Relaxed structures: Cu2ZnSnSe4

In Cu2ZnSnSe4, a fraction x of the Sn atoms was replaced by Ge. Every composition used one cell of 16 atoms with 2 of these sites, and the atoms and the lattice relaxed.

Cu2ZnSnSe4 (Fmm2), relaxed in r2SCAN (VASP):
{"group": "Fmm2", "cell": {"a": 8.051, "b": 8.053, "c": 11.416}, "sites": [["Cu", "8b", 0.25, 0.25, 0.2499], ["Se", "8c", 0, 0.2413, 0.1342], ["Se", "8d", 0.2411, 0, 0.8658], ["Sn", "4a", 0, 0, 0.4999], ["Zn", "4a", 0, 0, 0.0003]]}

Cu2ZnSnSe4 (Fmm2), relaxed in PBEsol (VASP):
{"group": "Fmm2", "cell": {"a": 8.015, "b": 8.022, "c": 11.313}, "sites": [["Cu", "8b", 0.25, 0.25, 0.2501], ["Se", "8c", 0, 0.2395, 0.1361], ["Se", "8d", 0.2394, 0, 0.8639], ["Sn", "4a", 0, 0, 0.5], ["Zn", "4a", 0, 0, 0]]}

Cu4Zn2SnGeSe8 (Amm2), relaxed in PBEsol (VASP):
{"group": "Amm2", "cell": {"a": 7.944, "b": 7.946, "c": 11.205}, "sites": [["Cu", "8f", 0.2452, 0.2474, 0.75], ["Ge", "2a", 0, 0, 0.5008], ["Se", "4c", 0.2396, 0, 0.1363], ["Se", "4c", 0.2471, 0, 0.6309], ["Se", "4d", 0, 0.2477, 0.3716], ["Se", "4e", 0.5, 0.2404, 0.3615], ["Sn", "2b", 0.5, 0, 0.9993], ["Zn", "2a", 0, 0, 0.9997], ["Zn", "2b", 0.5, 0, 0.4999]]}

Cu2ZnGeSe4 (Fmm2), relaxed in r2SCAN (VASP):
{"group": "Fmm2", "cell": {"a": 7.89, "b": 7.899, "c": 11.185}, "sites": [["Cu", "8b", 0.25, 0.25, 0.2502], ["Ge", "4a", 0, 0, 0.5002], ["Se", "8c", 0, 0.245, 0.629], ["Se", "8d", 0.2447, 0, 0.3709], ["Zn", "4a", 0, 0, 0.9996]]}
